Relaxed structures from a DFT study of Br on C's site in SiC (F-43m)

They can include metastable forms, forms that only their symmetry keeps from distorting, and reference structures, such as a clean host or a free molecule. Many lattices were held, and may come from another functional.

A supercell with the defect (1 Br, 31 C and 32 Si atoms, charge +3), relaxed in r2SCAN:
64
Lattice="0 8.7081 0 -8.7081 0 0 0 0 8.7081" pbc="T T T"
Si -4.333 0.002 0.001
Si -2.198 2.176 0.001
Si -8.707 4.376 0.001
Si -6.533 6.511 0.001
Br -7.62 1.089 1.089
C -3.266 1.089 1.089
C -5.416 3.293 1.093
C -1.116 3.293 1.084
C -7.62 5.443 1.089
C -3.266 5.443 1.089
C -5.416 7.593 1.084
C -1.116 7.593 1.093
Si -2.198 0.002 2.176
Si -4.333 2.176 2.176
Si -6.533 4.376 2.176
Si -2.209 4.386 2.189
Si -8.707 6.511 2.176
Si -4.323 6.5 2.189
Si -0.248 2.425 2.425
Si -6.284 8.461 2.425
C -5.416 1.093 3.293
C -1.116 1.085 3.293
C -7.616 3.293 3.293
C -3.27 3.269 3.268
C -5.44 5.439 3.268
C -1.091 5.447 3.268
C -7.624 7.593 3.293
C -3.262 7.618 3.268
Si -8.707 0.002 4.375
Si -6.533 2.176 4.375
Si -2.209 2.19 4.385
Si -4.351 4.358 4.358
Si -0.013 4.386 4.385
Si -6.519 6.5 4.385
Si -2.181 6.528 4.358
Si -4.323 8.697 4.385
C -7.62 1.089 5.443
C -3.266 1.089 5.443
C -5.44 3.269 5.438
C -1.091 3.269 5.447
C -7.62 5.443 5.443
C -3.266 5.443 5.443
C -5.44 7.618 5.447
C -1.091 7.618 5.438
Si -6.533 0.002 6.51
Si -8.707 2.176 6.51
Si -4.323 2.19 6.5
Si -6.519 4.386 6.5
Si -2.181 4.358 6.527
Si -4.351 6.528 6.527
Si -0.013 6.5 6.5
Si -2.209 8.696 6.5
C -5.416 1.085 7.592
C -1.116 1.093 7.592
C -7.624 3.293 7.592
C -3.262 3.269 7.617
C -5.44 5.447 7.617
C -1.091 5.439 7.617
C -7.616 7.593 7.592
C -3.27 7.618 7.617
Si -6.284 2.425 8.461
Si -0.248 8.461 8.461
Si -4.323 4.386 8.696
Si -2.209 6.5 8.696

A supercell with the defect (1 Br, 107 C and 108 Si atoms, charge +3), relaxed in r2SCAN:
216
Lattice="0 13.0622 0 -13.0622 0 0 0 0 13.0622" pbc="T T T"
Si -8.674 0.001 0.001
Si -2.212 2.176 0.001
Si 0.001 4.389 0.001
Si -10.886 10.851 0.001
Br -11.972 1.09 1.087
C -7.611 1.089 1.089
C -3.275 1.088 1.089
C -9.764 3.298 1.091
C -5.443 3.269 1.089
C -1.121 3.297 1.087
C -11.974 5.451 1.089
C -7.604 5.459 1.095
C -3.282 5.458 1.083
C -9.794 7.62 1.089
C -5.443 7.62 1.089
C -1.092 7.62 1.089
C -11.974 9.788 1.089
C -7.604 9.781 1.083
C -3.282 9.78 1.095
C -9.765 11.942 1.087
C -1.121 11.941 1.092
C -5.443 11.97 1.089
Si -2.212 0 2.177
Si -8.674 2.177 2.176
Si -4.365 2.182 2.182
Si -10.886 4.389 2.176
Si -6.524 4.36 2.181
Si -2.227 4.404 2.19
Si -8.702 6.539 2.181
Si -4.364 6.541 2.182
Si -0.005 6.542 2.182
Si -10.881 8.697 2.182
Si -6.522 8.699 2.182
Si -2.183 8.701 2.181
Si -8.658 10.835 2.19
Si -4.362 10.879 2.181
Si 0 10.85 2.177
Si -6.52 13.058 2.182
Si -0.259 2.435 2.436
Si -10.628 12.804 2.436
C -9.765 1.091 3.298
C -5.443 1.088 3.269
C -1.121 1.085 3.298
C -11.972 3.297 3.298
C -7.619 3.267 3.267
C -3.274 3.271 3.272
C -9.796 5.444 3.267
C -5.444 5.446 3.269
C -1.095 5.451 3.272
C -11.974 7.62 3.269
C -7.617 7.619 3.269
C -3.269 7.62 3.269
C -9.791 9.788 3.272
C -5.442 9.793 3.269
C -1.091 9.795 3.268
C -11.977 11.941 3.298
C -7.612 11.968 3.272
C -3.267 11.972 3.268
Si 0 0 4.389
Si -10.886 2.176 4.389
Si -6.524 2.181 4.36
Si -2.228 2.19 4.405
Si -8.704 4.358 4.358
Si -4.364 4.365 4.365
Si -0.013 4.404 4.404
Si -10.881 6.538 4.36
Si -6.53 6.532 4.36
Si -2.188 6.541 4.365
Si -8.698 8.698 4.365
Si -4.356 8.707 4.36
Si -0.004 8.701 4.36
Si -10.873 10.835 4.405
Si -6.522 10.875 4.365
Si -2.181 10.881 4.359
Si -8.658 13.05 4.404
Si -4.362 13.058 4.36
C -9.796 3.267 5.444
C -5.444 3.268 5.446
C -7.62 5.442 5.443
C -3.269 5.446 5.446
C -9.794 7.619 5.446
C -5.443 7.619 5.444
C -1.092 7.62 5.446
C -7.617 9.793 5.446
C -3.266 9.796 5.443
C -5.442 11.971 5.446
C -1.091 11.972 5.445
C -11.974 1.088 5.452
C -7.604 1.094 5.459
C -3.282 1.082 5.459
C -1.095 3.271 5.452
C -11.968 5.458 5.459
C -11.98 9.78 5.459
C -9.791 11.968 5.452
Si -8.702 2.181 6.538
Si -4.364 2.182 6.541
Si -0.005 2.182 6.542
Si -10.881 4.36 6.538
Si -6.53 4.36 6.532
Si -2.188 4.365 6.541
Si -8.703 6.533 6.532
Si -4.357 6.534 6.535
Si -0.005 6.541 6.541
Si -10.881 8.699 6.541
Si -6.528 8.705 6.535
Si -2.183 8.707 6.533
Si -8.698 10.875 6.541
Si -4.356 10.88 6.533
Si -0.004 10.879 6.539
Si -10.881 13.058 6.542
Si -6.522 13.058 6.541
Si -2.183 13.058 6.539
C -9.794 1.089 7.62
C -5.443 1.088 7.62
C -1.092 1.088 7.62
C -11.974 3.269 7.62
C -7.617 3.268 7.619
C -3.269 3.268 7.621
C -9.794 5.446 7.619
C -5.443 5.444 7.62
C -1.092 5.446 7.621
C -11.974 7.62 7.62
C -7.619 7.62 7.62
C -3.267 7.619 7.62
C -9.794 9.794 7.621
C -5.443 9.795 7.62
C -1.092 9.793 7.619
C -11.974 11.97 7.62
C -7.617 11.971 7.621
C -3.269 11.971 7.619
Si -10.881 2.182 8.697
Si -6.522 2.182 8.699
Si -2.183 2.181 8.701
Si -8.697 4.365 8.698
Si -4.355 4.36 8.707
Si -0.004 4.36 8.701
Si -10.881 6.541 8.699
Si -6.528 6.535 8.705
Si -2.182 6.532 8.707
Si -8.703 8.707 8.707
Si -4.357 8.705 8.705
Si -0.005 8.699 8.699
Si -10.881 10.879 8.701
Si -6.53 10.88 8.707
Si -2.188 10.875 8.699
Si -8.702 13.058 8.701
Si -4.364 13.058 8.699
Si -0.005 13.058 8.697
C -11.974 1.089 9.788
C -7.604 1.083 9.781
C -3.282 1.094 9.781
C -9.791 3.272 9.788
C -5.442 3.268 9.794
C -1.09 3.267 9.796
C -7.617 5.446 9.794
C -3.266 5.442 9.797
C -11.98 5.459 9.781
C -9.794 7.621 9.794
C -5.443 7.62 9.796
C -1.092 7.619 9.794
C -11.968 9.781 9.781
C -7.62 9.797 9.797
C -3.269 9.793 9.794
C -9.796 11.972 9.796
C -5.444 11.971 9.794
C -1.095 11.968 9.789
Si -8.657 2.191 10.835
Si -10.872 4.405 10.835
Si -0.013 10.835 10.835
Si -2.227 13.05 10.835
Si -10.886 0.001 10.851
Si -4.361 2.181 10.879
Si 0.001 2.177 10.851
Si -6.521 4.365 10.874
Si -2.181 4.358 10.882
Si -8.697 6.542 10.874
Si -4.355 6.533 10.88
Si -0.004 6.539 10.879
Si -10.881 8.701 10.879
Si -6.53 8.707 10.88
Si -2.188 8.698 10.875
Si -8.704 10.882 10.882
Si -4.364 10.875 10.875
Si -6.524 13.058 10.879
C -9.764 1.086 11.942
C -1.121 1.091 11.942
C -11.976 3.298 11.942
C -11.972 11.942 11.942
C -5.443 1.089 11.971
C -7.611 3.272 11.968
C -3.267 3.267 11.973
C -5.442 5.446 11.971
C -1.09 5.444 11.973
C -9.791 5.452 11.968
C -11.974 7.62 11.971
C -7.617 7.621 11.971
C -3.269 7.619 11.971
C -9.796 9.796 11.973
C -5.444 9.794 11.971
C -1.095 9.788 11.969
C -7.619 11.972 11.973
C -3.274 11.968 11.969
Si -10.625 2.437 12.802
Si -0.259 12.804 12.805
Si -8.657 4.405 13.049
Si -2.228 10.835 13.05
Si -6.52 2.182 13.058
Si -4.361 4.36 13.058
Si -10.881 6.543 13.058
Si -6.522 6.541 13.058
Si -2.183 6.538 13.058
Si -8.702 8.701 13.058
Si -4.364 8.699 13.058
Si -0.005 8.697 13.058
Si -6.524 10.879 13.058
Si -4.365 13.058 13.058

A supercell with the defect (1 Br, 31 C and 32 Si atoms, charge +3), relaxed in HSE06 with r2SCAN's correction to the forces for the k-mesh:
64
Lattice="0 8.6873 0 -8.6873 0 0 0 0 8.6873" pbc="T T T"
Si -4.323 0.002 0.001
Si -2.193 2.172 0.001
Si -8.686 4.366 0.001
Si -6.517 6.496 0.001
Br -7.604 1.084 1.089
C -3.26 1.085 1.088
C -5.404 3.284 1.093
C -1.115 3.285 1.083
C -7.603 5.429 1.088
C -3.26 5.429 1.088
C -5.404 7.573 1.083
C -1.115 7.573 1.093
Si -2.192 0.002 2.17
Si -4.323 2.172 2.171
Si -6.517 4.366 2.171
Si -2.203 4.376 2.184
Si -8.686 6.496 2.17
Si -4.312 6.485 2.184
Si -0.248 2.421 2.42
Si -6.267 8.44 2.42
C -5.404 1.09 3.287
C -1.115 1.08 3.287
C -7.598 3.285 3.287
C -3.263 3.259 3.262
C -5.429 5.425 3.262
C -1.09 5.432 3.262
C -7.608 7.573 3.287
C -3.256 7.599 3.262
Si -4.34 4.349 4.348
Si -2.176 6.513 4.348
Si -8.686 0.002 4.364
Si -6.517 2.172 4.365
Si -2.203 2.185 4.375
Si -0.012 4.376 4.375
Si -6.503 6.485 4.375
Si -4.312 8.677 4.375
C -7.603 1.085 5.431
C -3.26 1.085 5.432
C -5.429 3.259 5.428
C -1.09 3.259 5.435
C -7.603 5.429 5.432
C -3.26 5.429 5.431
C -5.429 7.598 5.435
C -1.09 7.599 5.428
Si -6.517 0.002 6.495
Si -8.686 2.172 6.495
Si -4.313 2.185 6.485
Si -2.176 4.349 6.512
Si -6.504 4.376 6.485
Si -4.34 6.513 6.512
Si -0.012 6.485 6.484
Si -2.203 8.677 6.484
C -5.404 1.08 7.576
C -1.115 1.09 7.576
C -7.609 3.284 7.576
C -3.256 3.259 7.601
C -5.429 5.432 7.601
C -1.09 5.425 7.601
C -7.598 7.573 7.576
C -3.263 7.598 7.601
Si -6.268 2.42 8.44
Si -0.248 8.44 8.439
Si -4.313 4.376 8.676
Si -2.203 6.485 8.675

A supercell with the defect (1 Br, 31 C and 32 Si atoms, charge +3), relaxed in PBEsol with r2SCAN's correction to the forces for the k-mesh:
64
Lattice="0 8.7165 0 -8.7165 0 0 0 0 8.7165" pbc="T T T"
Si -4.337 0.002 0.001
Si -2.2 2.179 0.001
Si -8.715 4.38 0.001
Si -6.539 6.518 0.001
Br -7.628 1.089 1.091
C -3.27 1.089 1.091
C -5.421 3.297 1.099
C -1.12 3.297 1.084
C -7.629 5.447 1.091
C -3.271 5.447 1.092
C -5.421 7.598 1.084
C -1.12 7.597 1.099
Si -2.2 0.002 2.178
Si -4.337 2.179 2.178
Si -6.539 4.38 2.178
Si -2.21 4.39 2.192
Si -8.715 6.517 2.178
Si -4.327 6.508 2.192
Si -0.251 2.431 2.431
Si -6.287 8.466 2.431
C -5.421 1.096 3.299
C -1.12 1.081 3.3
C -7.621 3.297 3.299
C -3.274 3.27 3.273
C -5.447 5.444 3.273
C -1.094 5.45 3.273
C -7.637 7.597 3.3
C -3.267 7.624 3.273
Si -8.715 0.002 4.38
Si -6.539 2.179 4.379
Si -2.21 2.193 4.389
Si -4.354 4.364 4.362
Si -0.012 4.39 4.389
Si -6.525 6.507 4.389
Si -2.183 6.534 4.362
Si -4.327 8.705 4.389
C -7.629 1.089 5.45
C -3.271 1.089 5.45
C -5.447 3.27 5.446
C -7.629 5.447 5.45
C -3.271 5.447 5.45
C -1.094 7.624 5.447
C -1.094 3.27 5.453
C -5.447 7.624 5.453
Si -6.539 0.002 6.516
Si -8.715 2.179 6.516
Si -4.327 2.193 6.506
Si -6.525 4.391 6.506
Si -2.183 4.364 6.533
Si -4.354 6.535 6.533
Si -0.012 6.508 6.507
Si -2.21 8.705 6.507
C -5.421 1.081 7.6
C -1.12 1.096 7.6
C -7.636 3.297 7.6
C -3.267 3.27 7.626
C -1.094 5.444 7.627
C -5.447 5.451 7.626
C -7.621 7.598 7.6
C -3.274 7.624 7.627
Si -6.285 2.432 8.465
Si -0.251 8.466 8.466
Si -4.327 4.391 8.704
Si -2.21 6.507 8.704
